Mo2Co3Ni3 (Pmmm)

Mo2Co3Ni3 was built from Fe2Co3Ni3 (Pmmm; itself made from Ni3Fe by substitution) by replacing Fe by Mo.

Method
Structure relaxed by PBEsol in a DFT program. Relaxed separately: the machine-learned potential PET-OMat-S.

Computing times, on virtual CPUs of a shared Intel Xeon (Granite Rapids) server
Method | k-points | One run
PBEsol | 10×10×5 | 2.8 min on 1 CPU
r2SCAN | 10×10×5 | 3.9 min on 1 CPU
PET-OMat-S | n/a | under 1 s on 1 CPU
One run is the wall time to compute the 8-atom cell from scratch, at fixed geometry with those k-points, plus any analysis of its bands, orbitals and charges, which differs between methods.

The density of states is a broadened average over interpolated bands, and can be 20% or more from the value at the Fermi level itself. The properties listed below are for a state with no moment on Co or Ni.

Structure
The crystal is orthorhombic (Pmmm). Its primitive cell in extended XYZ format, in Å:
8
Lattice="3.6476 0 0 0 3.4859 0 0 0 7.112" pbc="T T T"
Mo 0 0 0
Mo 0 0 3.556
Co 0 1.743 1.789
Co 1.824 1.743 0
Co 0 1.743 5.323
Ni 1.824 0 1.784
Ni 1.824 1.743 3.556
Ni 1.824 0 5.328

Properties
Formation energy (eV/atom): PBEsol gives −0.009, PET-OMat-S gives 0.023
Volume per atom (Å³): PBEsol gives 11.30, PET-OMat-S gives 11.68
Bulk modulus (GPa): PET-OMat-S gives 232
Density of states at E_F (states/eV per atom): PBEsol gives 1.20

It has no band gap in PBEsol, and the states at the Fermi level are mainly Mo d, Co d and Ni d. The force field EAM has no result, as it relaxes the crystal to another structure.

Stability
At 0 K, PET-OMat-S finds no imaginary vibration in a supercell of 32 atoms.